Relaxed structures: HfTi2N3

One point defect at a time was put into HfTi2N3: N vacancy (next to 6 Ti); Ti vacancy. The perfect cell has 24 atoms. Its lattice was held, and the atoms relaxed.

A neutral N vacancy (next to 6 Ti) in HfTi2N3 (P-3m1), 24-atom cell, relaxed in PBEsol:
{"group": "P-3m1", "cell": {"a": 6.12, "c": 7.425}, "sites": [["Hf", "1a", 0, 0, 0], ["Hf", "3e", 0, 0.5, 0], ["N", "2d", "1/3", "2/3", 0.8206], ["N", "3f", 0, 0.5, 0.5], ["N", "6i", 0.1656, 0.3312, 0.1787], ["Ti", "2d", "1/3", "2/3", 0.3447], ["Ti", "6i", 0.1727, 0.3454, 0.663]]}

A neutral Ti vacancy in HfTi2N3 (P-3m1), 24-atom cell, relaxed in PBEsol:
{"group": "P3m1", "cell": {"a": 6.12, "c": 7.425}, "sites": [["Hf", "1c", "2/3", "1/3", 0.9883], ["Hf", "3d", 0.1644, 0.3288, 0.0093], ["N", "1a", 0, 0, 0.824], ["N", "1b", "1/3", "2/3", 0.1785], ["N", "1c", "2/3", "1/3", 0.5004], ["N", "3d", 0.0033, 0.5016, 0.8234], ["N", "3d", 0.1719, 0.3439, 0.5032], ["N", "3d", 0.347, 0.1735, 0.1703], ["Ti", "1b", "1/3", "2/3", 0.6703], ["Ti", "3d", 0.0017, 0.5009, 0.3439], ["Ti", "3d", 0.3213, 0.1607, 0.6485]]}
